OsTlCl6 (R-3m)

The starting structure is a calculated one, made by putting other elements into a structure from the Materials Project or the Crystallography Open Database and relaxing it with the learned potential PET-OMat.

VASP relaxed the cell in PBEsol, with PBE PAW potentials (Cl, Os, Tl_d), a 450 eV cutoff, Gaussian smearing of 0.1 eV. That geometry also served for G0W0@r2SCAN (VASP) and r2SCAN (GPAW).

Computing times, on virtual CPUs of a shared Intel Xeon server
Method | k-points | One run
PBEsol (VASP) | 5×5×5 | not given
r2SCAN (GPAW) | 5×5×5 | 14 min on 8 CPUs
HLE17 (VASP) | 5×5×5 | not given
HSE06 (VASP) | 3×3×3 | not given
G0W0@r2SCAN (VASP) | 2×2×2 | not given
One run is the wall time to compute the 16-atom cell from scratch, at fixed geometry with those k-points, plus any analysis of its bands, orbitals and charges, which differs between methods.

The G0W0@r2SCAN gap is rough, as its basis and k-mesh aren't fully converged. Spin-orbit coupling is left out of the properties listed below, though the crystal holds Os and Tl. Bulk OsTlCl6 was computed with one antiparallel order, which can lower its symmetry. At its relaxed geometry under PBEsol, the parallel order ends about 95 meV per magnetic atom higher, and no other order was tried.

data_OsTlCl6
_symmetry_space_group_name_H-M 'R-3m'
_symmetry_Int_Tables_number 166
_cell_length_a 9.411
_cell_length_b 9.411
_cell_length_c 8.047
_cell_angle_alpha 90
_cell_angle_beta 90
_cell_angle_gamma 120
loop_
_atom_site_label
_atom_site_fract_x
_atom_site_fract_y
_atom_site_fract_z
Cl1 0.4385 0.2193 0.0004
Os1 0 0 0.5
Tl1 0 0 0

Property | Method and value
Band gap (eV) | PBEsol gives 0.49, G0W0@r2SCAN gives 2.16, r2SCAN gives 1.06
Formation energy (eV/atom) | PBEsol gives −0.614
Volume per atom (Å³) | PBEsol gives 25.71
Harmonic-mean hole mass (m_e) | PBEsol gives 0.89

In PBEsol the gap is direct; the valence edge is mainly Os d and Cl p; the conduction edge is mainly Os d and Cl p. evGW@r2SCAN in the program VASP has no result, as its cycles of GW didn't settle. The machine-learned potential MACE-MPA-0 has no result, as it relaxes the parent to another structure.